Trigonal BaZrP2 from first principles

The starting structure is a calculated one from the Alexandria database (agm003172341).

Structure relaxed by r2SCAN in our DFT code. Also run on that structure: TM (VASP). Relaxed separately: PBEsol (our DFT code) and the machine-learned potential PET-OMAD-S.

Computing times, on virtual CPUs of a shared AMD EPYC server
Method | k-points | One run
r2SCAN (our DFT code) | 10×10×10 | 46 s on 1 CPU
r2SCAN (VASP) | 10×10×10 | not given
PBEsol (our DFT code) | 10×10×10 | 33 s on 1 CPU
r2SCAN+SOC (our DFT code) | 10×10×10 | 2.3 min on 1 CPU
TM (VASP) | 10×10×10 | not given
HSE06 (our DFT code) | 10×10×10 | 61 s on 8 CPUs
HSE12s (VASP) | 6×6×6 | not given
PET-OMAD-S | n/a | under 1 s on 1 CPU
One run is the wall time to compute the 4-atom cell from scratch, at fixed geometry with those k-points, plus any analysis of its bands, orbitals and charges, which differs between methods.

The formation energy's elemental references include orthorhombic P. The Fermi velocity is from interpolated bands, which at times puts it 10 to 20% too low. TM is Tao and Mo's meta-GGA, which comes from an expansion of the density matrix. The density of states is a broadened average over interpolated bands, and can be 20% or more from the value at the Fermi level itself.

The crystal is trigonal (R-3m). Its primitive cell in POSCAR format:
BaZrP2
1.0
1.9965 -3.458 0
-1.9965 -3.458 0
0 2.3054 -7.245
P Zr Ba
2 1 1
Direct
0.7676 0.7676 0.3028
0.2324 0.2324 0.6972
0.5 0.5 0.5
0 0 0

Property | r2SCAN | PBEsol | PET-OMAD-S | TM
Formation energy (eV/atom) | −1.363 | −1.198 | −1.174 | n/a
Volume per atom (Å³) | 25.01 | 23.84 | 24.10 | n/a
Bulk modulus (GPa) | n/a | 77 | 75 | n/a
Density of states at E_F (states/eV per atom) | 0.13 | 0.20 | n/a | 0.18
Shear modulus (GPa) | n/a | 45 | 42 | n/a
Debye temperature from elasticity (K) | n/a | 341 | 333 | n/a
Highest phonon at Γ (cm⁻¹) | n/a | 311 | 301 | n/a
Mean Fermi velocity (10⁵ m/s) | n/a | 5.4 | n/a | 5.0

It has no band gap in r2SCAN, and the states at the Fermi level are mainly P p and Zr d. It has none in HSE06 either.

At 0 K, PBEsol finds no imaginary vibration at the zone centre.